Relaxed structures: CuGaS2

In CuGaS2, one S atom in 16 (next to 1 Cu and 3 Ga) was replaced by As or Br. All runs used one cell of 32 atoms, in which the atoms and the lattice relaxed.

CuGaS2 (Pmn21), relaxed in PBE+D3(BJ):
{"group": "Pmn2_1", "cell": {"a": 3.774, "b": 7.48, "c": 5.29}, "sites": [["Cu", "2a", 0, 0.6231, 0.8902], ["Ga", "2a", 0, 0.1402, 0.8573], ["S", "2a", 0, 0.3843, 0.624], ["S", "2a", 0, 0.8708, 0.6285]]}

CuGaS2 (Pmn21), relaxed in r2SCAN+D4:
{"group": "Pmn2_1", "cell": {"a": 3.761, "b": 7.465, "c": 5.281}, "sites": [["Cu", "2a", 0, 0.6233, 0.8894], ["Ga", "2a", 0, 0.14, 0.8578], ["S", "2a", 0, 0.3823, 0.6259], ["S", "2a", 0, 0.8725, 0.6269]]}

As substituting for S (next to 1 Cu and 3 Ga) in CuGaS2 (Pmn21), 1 in 16, relaxed in PBE+D3(BJ):
32
Lattice="0 7.5139 5.3475 0 -7.5099 5.3418 7.4947 -0.002 -5.3447" pbc="T T T"
Ga 3.745 -1.038 -0.77
Cu 3.768 2.843 -0.631
S 5.584 -4.656 0.639
S 1.878 -0.98 0.66
S 5.608 -1.01 0.684
S 5.584 2.892 0.706
S 5.617 6.531 0.663
Ga 5.673 -6.479 1.929
Ga 1.821 1.033 1.932
Ga 5.621 1.007 1.886
Cu 5.623 -2.901 2.067
Cu 1.867 -2.836 2.099
Cu 1.872 4.611 2.07
Cu 5.628 4.676 2.102
S 3.722 -6.552 3.327
S 3.753 -2.872 3.33
S 3.773 0.96 3.33
S 3.742 4.639 3.333
S 0 4.664 3.334
S 0 -2.929 3.359
As 0 1.103 3.477
Ga 0 -1.032 4.519
Ga 3.75 -1.036 4.575
Cu 3.726 2.845 4.713
Cu 0 -4.676 4.796
Cu 0 3.018 4.877
S 1.91 -4.654 5.983
S 1.887 -1.008 6.028
S 1.911 2.894 6.05
Ga 1.874 1.01 7.23
S 0 0.985 8.677
Ga 0 -1.012 9.92

As substituting for S (next to 1 Cu and 3 Ga) in CuGaS2 (Pmn21), 1 in 16, relaxed in r2SCAN+D4:
32
Lattice="0 7.5007 5.3413 0 -7.4956 5.3341 7.4748 -0.0026 -5.3377" pbc="T T T"
Ga 3.734 -1.031 -0.767
Cu 3.76 2.849 -0.622
S 5.57 -4.658 0.646
S 1.873 -0.967 0.647
S 5.59 -0.992 0.674
S 5.578 2.873 0.71
Ga 5.654 -6.468 1.926
Ga 1.821 1.03 1.93
Ga 5.605 1.007 1.886
Cu 5.607 -2.898 2.068
Cu 1.861 -2.842 2.099
Cu 1.868 4.6 2.072
Cu 5.614 4.656 2.102
S 3.711 -6.548 3.315
S 3.741 -2.85 3.334
S 3.764 0.95 3.318
S 3.734 4.648 3.338
S 0 4.668 3.34
S 0 -2.907 3.365
As 0 1.076 3.448
Ga 0 -1.025 4.52
Ga 3.741 -1.028 4.57
Cu 3.715 2.852 4.716
Cu 0 -4.657 4.791
Cu 0 2.984 4.843
S 1.905 -4.656 5.984
S 1.885 -0.989 6.012
S 5.601 -0.964 5.985
S 1.897 2.875 6.048
Ga 1.87 1.009 7.224
S 0 0.969 8.655
Ga 0 -1.008 9.909

Br substituting for S (next to 1 Cu and 3 Ga) in CuGaS2 (Pmn21), 1 in 16, relaxed in PBE+D3(BJ):
32
Lattice="0 7.517 5.2737 0 -7.5185 5.2758 7.7497 0.0008 -5.2748" pbc="T T T"
Ga 3.862 -1.078 -0.75
Cu 3.835 2.835 -0.57
S 5.844 -4.585 0.614
S 5.759 2.88 0.633
S 5.808 6.537 0.649
S 1.942 -0.981 0.651
S 5.737 -0.981 0.7
Ga 2.156 1.067 1.75
Ga 5.594 -6.451 1.751
Ga 5.83 1.053 1.889
Cu 1.954 -2.836 2.06
Cu 5.801 -2.837 2.1
Cu 1.948 4.681 2.099
Cu 5.795 4.682 2.059
S 0 -2.918 3.206
S 3.833 -6.55 3.313
S 3.866 -2.903 3.273
Br 0 0.89 3.261
S 3.917 0.968 3.312
S 3.884 4.615 3.272
S 0 4.654 3.267
Ga 3.888 -1.078 4.525
Cu 0 -4.685 4.653
Cu 3.915 2.835 4.705
Ga 0 -1.344 4.768
Cu 0 3.224 5.007
S 1.905 -4.586 5.889
S 1.99 2.879 5.908
S 2.012 -0.982 5.975
Ga 1.919 1.053 7.164
S 0 0.966 8.557
Ga 0 -1.037 9.806
